Relaxed structures: SiN2

Biaxial strain was applied to SiN2 in the (001) plane. Positive strain is tensile. The atoms and the rest of the lattice relaxed, so that the only stress is the imposed one.

SiN2 (Pa-3), relaxed in SCAN+rVV10 (VASP):
{"group": "Pa-3", "cell": {"a": 4.434}, "sites": [["N", "8c", 0.0961, 0.5961, 0.9039], ["Si", "4a", 0, 0, 0]]}

SiN2 (Pa-3), -2.4% biaxial strain in the (001) plane, relaxed in HSE06 (VASP):
{"group": "Pbca", "cell": {"a": 4.313, "b": 4.459, "c": 4.313}, "sites": [["N", "8c", 0.0959, 0.5948, 0.9044], ["Si", "4a", 0, 0, 0]]}

SiN2 (Pa-3), -2.4% biaxial strain in the (001) plane, relaxed in PBEsol (Quantum ESPRESSO):
{"group": "Pbca", "cell": {"a": 4.336, "b": 4.482, "c": 4.336}, "sites": [["N", "8c", 0.0958, 0.5948, 0.9045], ["Si", "4a", 0, 0, 0]]}

SiN2 (Pa-3), -2.4% biaxial strain in the (001) plane, relaxed in SCAN+rVV10 (VASP):
{"group": "Pbca", "cell": {"a": 4.327, "b": 4.473, "c": 4.327}, "sites": [["N", "8c", 0.097, 0.5959, 0.9034], ["Si", "4a", 0, 0, 0]]}

SiN2 (Pa-3), -1.2% biaxial strain in the (001) plane, relaxed in HSE06 (VASP):
{"group": "Pbca", "cell": {"a": 4.366, "b": 4.439, "c": 4.366}, "sites": [["N", "8c", 0.0955, 0.5949, 0.9047], ["Si", "4a", 0, 0, 0]]}

SiN2 (Pa-3), -1.2% biaxial strain in the (001) plane, relaxed in PBEsol (Quantum ESPRESSO):
{"group": "Pbca", "cell": {"a": 4.389, "b": 4.462, "c": 4.389}, "sites": [["N", "8c", 0.0954, 0.5948, 0.9047], ["Si", "4a", 0, 0, 0]]}

SiN2 (Pa-3), -1.2% biaxial strain in the (001) plane, relaxed in SCAN+rVV10 (VASP):
{"group": "Pbca", "cell": {"a": 4.38, "b": 4.453, "c": 4.38}, "sites": [["N", "8c", 0.0966, 0.596, 0.9036], ["Si", "4a", 0, 0, 0]]}

SiN2 (Pa-3), +1.2% biaxial strain in the (001) plane, relaxed in HSE06 (VASP):
{"group": "Pbca", "cell": {"a": 4.4, "b": 4.472, "c": 4.472}, "sites": [["N", "8c", 0.0952, 0.0946, 0.4055], ["Si", "4a", 0, 0, 0]]}

SiN2 (Pa-3), +1.2% biaxial strain in the (001) plane, relaxed in PBEsol (Quantum ESPRESSO):
{"group": "Pbca", "cell": {"a": 4.424, "b": 4.496, "c": 4.496}, "sites": [["N", "8c", 0.0951, 0.0945, 0.4056], ["Si", "4a", 0, 0, 0]]}

SiN2 (Pa-3), +1.2% biaxial strain in the (001) plane, relaxed in SCAN+rVV10 (VASP):
{"group": "Pbca", "cell": {"a": 4.415, "b": 4.487, "c": 4.487}, "sites": [["N", "8c", 0.0964, 0.0957, 0.4044], ["Si", "4a", 0, 0, 0]]}

SiN2 (Pa-3), +2.4% biaxial strain in the (001) plane, relaxed in HSE06 (VASP):
{"group": "Pbca", "cell": {"a": 4.383, "b": 4.525, "c": 4.525}, "sites": [["N", "8c", 0.0955, 0.0941, 0.4061], ["Si", "4a", 0, 0, 0]]}

SiN2 (Pa-3), +2.4% biaxial strain in the (001) plane, relaxed in PBEsol (Quantum ESPRESSO):
{"group": "Pbca", "cell": {"a": 4.406, "b": 4.549, "c": 4.549}, "sites": [["N", "8c", 0.0953, 0.094, 0.4062], ["Si", "4a", 0, 0, 0]]}

SiN2 (Pa-3), +2.4% biaxial strain in the (001) plane, relaxed in SCAN+rVV10 (VASP):
{"group": "Pbca", "cell": {"a": 4.397, "b": 4.54, "c": 4.54}, "sites": [["N", "8c", 0.0967, 0.0953, 0.4049], ["Si", "4a", 0, 0, 0]]}

SiN2 (Pa-3), +2.4% biaxial strain in the (001) plane, other dimensions held, relaxed in HSE06 (VASP):
{"group": "Pbca", "cell": {"a": 4.419, "b": 4.525, "c": 4.525}, "sites": [["N", "8c", 0.0952, 0.0941, 0.4061], ["Si", "4a", 0, 0, 0]]}

SiN2 (Pa-3), +2.4% biaxial strain in the (001) plane, other dimensions held, relaxed in PBEsol (Quantum ESPRESSO):
{"group": "Pbca", "cell": {"a": 4.442, "b": 4.549, "c": 4.549}, "sites": [["N", "8c", 0.095, 0.0939, 0.4062], ["Si", "4a", 0, 0, 0]]}

SiN2 (Pa-3), +2.4% biaxial strain in the (001) plane, other dimensions held, relaxed in SCAN+rVV10 (VASP):
{"group": "Pbca", "cell": {"a": 4.434, "b": 4.54, "c": 4.54}, "sites": [["N", "8c", 0.0964, 0.0953, 0.4049], ["Si", "4a", 0, 0, 0]]}
